Relaxed structures: Ti5CrMn6

A uniaxial stress strained Ti5CrMn6 along [010]. Positive strain is tensile. The atoms and the rest of the lattice relaxed, so that the only stress is the imposed one.

Ti5CrMn6 (Immm), -3% uniaxial strain along [010], relaxed in r2SCAN (VASP):
{"group": "Immm", "cell": {"a": 4.186, "b": 5.693, "c": 12.494}, "sites": [["Cr", "2d", 0, 0.5, 0], ["Mn", "4h", 0, 0.2405, 0.5], ["Mn", "8l", 0, 0.2553, 0.1616], ["Ti", "2a", 0, 0, 0], ["Ti", "4i", 0, 0, 0.3338], ["Ti", "4j", 0, 0.5, 0.3334]]}

Ti5CrMn6 (Immm), -3% uniaxial strain along [010], relaxed in PBEsol (VASP):
{"group": "Immm", "cell": {"a": 4.146, "b": 5.644, "c": 12.408}, "sites": [["Cr", "2d", 0, 0.5, 0], ["Mn", "4h", 0, 0.2422, 0.5], ["Mn", "8l", 0, 0.2543, 0.1622], ["Ti", "2a", 0, 0, 0], ["Ti", "4i", 0, 0, 0.3342], ["Ti", "4j", 0, 0.5, 0.3332]]}

Ti5CrMn6 (Immm), -1.5% uniaxial strain along [010], relaxed in r2SCAN (VASP):
{"group": "Immm", "cell": {"a": 4.168, "b": 5.782, "c": 12.451}, "sites": [["Cr", "2d", 0, 0.5, 0], ["Mn", "4h", 0, 0.2398, 0.5], ["Mn", "8l", 0, 0.2557, 0.1615], ["Ti", "2a", 0, 0, 0], ["Ti", "4i", 0, 0, 0.3338], ["Ti", "4j", 0, 0.5, 0.3335]]}

Ti5CrMn6 (Immm), -1.5% uniaxial strain along [010], relaxed in PBEsol (VASP):
{"group": "Immm", "cell": {"a": 4.131, "b": 5.732, "c": 12.36}, "sites": [["Cr", "2d", 0, 0.5, 0], ["Mn", "4h", 0, 0.2414, 0.5], ["Mn", "8l", 0, 0.2547, 0.1622], ["Ti", "2a", 0, 0, 0], ["Ti", "4i", 0, 0, 0.3342], ["Ti", "4j", 0, 0.5, 0.3333]]}

Ti5CrMn6 (Immm), +1.5% uniaxial strain along [010], relaxed in r2SCAN (VASP):
{"group": "Immm", "cell": {"a": 4.139, "b": 5.958, "c": 12.363}, "sites": [["Cr", "2d", 0, 0.5, 0], ["Mn", "4h", 0, 0.2384, 0.5], ["Mn", "8l", 0, 0.2565, 0.1614], ["Ti", "2a", 0, 0, 0], ["Ti", "4i", 0, 0, 0.3338], ["Ti", "4j", 0, 0.5, 0.3337]]}

Ti5CrMn6 (Immm), +1.5% uniaxial strain along [010], relaxed in PBEsol (VASP):
{"group": "Immm", "cell": {"a": 4.105, "b": 5.906, "c": 12.267}, "sites": [["Cr", "2d", 0, 0.5, 0], ["Mn", "4h", 0, 0.2399, 0.5], ["Mn", "8l", 0, 0.2556, 0.1621], ["Ti", "2a", 0, 0, 0], ["Ti", "4i", 0, 0, 0.3342], ["Ti", "4j", 0, 0.5, 0.3335]]}

Ti5CrMn6 (Immm), +3% uniaxial strain along [010], relaxed in r2SCAN (VASP):
{"group": "Immm", "cell": {"a": 4.126, "b": 6.046, "c": 12.315}, "sites": [["Cr", "2d", 0, 0.5, 0], ["Mn", "4h", 0, 0.2377, 0.5], ["Mn", "8l", 0, 0.257, 0.1613], ["Ti", "2a", 0, 0, 0], ["Ti", "4i", 0, 0, 0.3338], ["Ti", "4j", 0, 0.5, 0.3338]]}

Ti5CrMn6 (Immm), +3% uniaxial strain along [010], relaxed in PBEsol (VASP):
{"group": "Immm", "cell": {"a": 4.091, "b": 5.994, "c": 12.221}, "sites": [["Cr", "2d", 0, 0.5, 0], ["Mn", "4h", 0, 0.2392, 0.5], ["Mn", "8l", 0, 0.256, 0.1621], ["Ti", "2a", 0, 0, 0], ["Ti", "4i", 0, 0, 0.3342], ["Ti", "4j", 0, 0.5, 0.3336]]}

Ti5CrMn6 (Immm), +3% uniaxial strain along [010], other dimensions held, relaxed in r2SCAN (VASP):
{"group": "Immm", "cell": {"a": 4.153, "b": 6.046, "c": 12.409}, "sites": [["Cr", "2d", 0, 0.5, 0], ["Mn", "4h", 0, 0.2375, 0.5], ["Mn", "8l", 0, 0.257, 0.1612], ["Ti", "2a", 0, 0, 0], ["Ti", "4i", 0, 0, 0.3339], ["Ti", "4j", 0, 0.5, 0.3337]]}

Ti5CrMn6 (Immm), +3% uniaxial strain along [010], other dimensions held, relaxed in PBEsol (VASP):
{"group": "Immm", "cell": {"a": 4.118, "b": 5.994, "c": 12.314}, "sites": [["Cr", "2d", 0, 0.5, 0], ["Mn", "4h", 0, 0.2391, 0.5], ["Mn", "8l", 0, 0.2561, 0.162], ["Ti", "2a", 0, 0, 0], ["Ti", "4i", 0, 0, 0.3343], ["Ti", "4j", 0, 0.5, 0.3336]]}
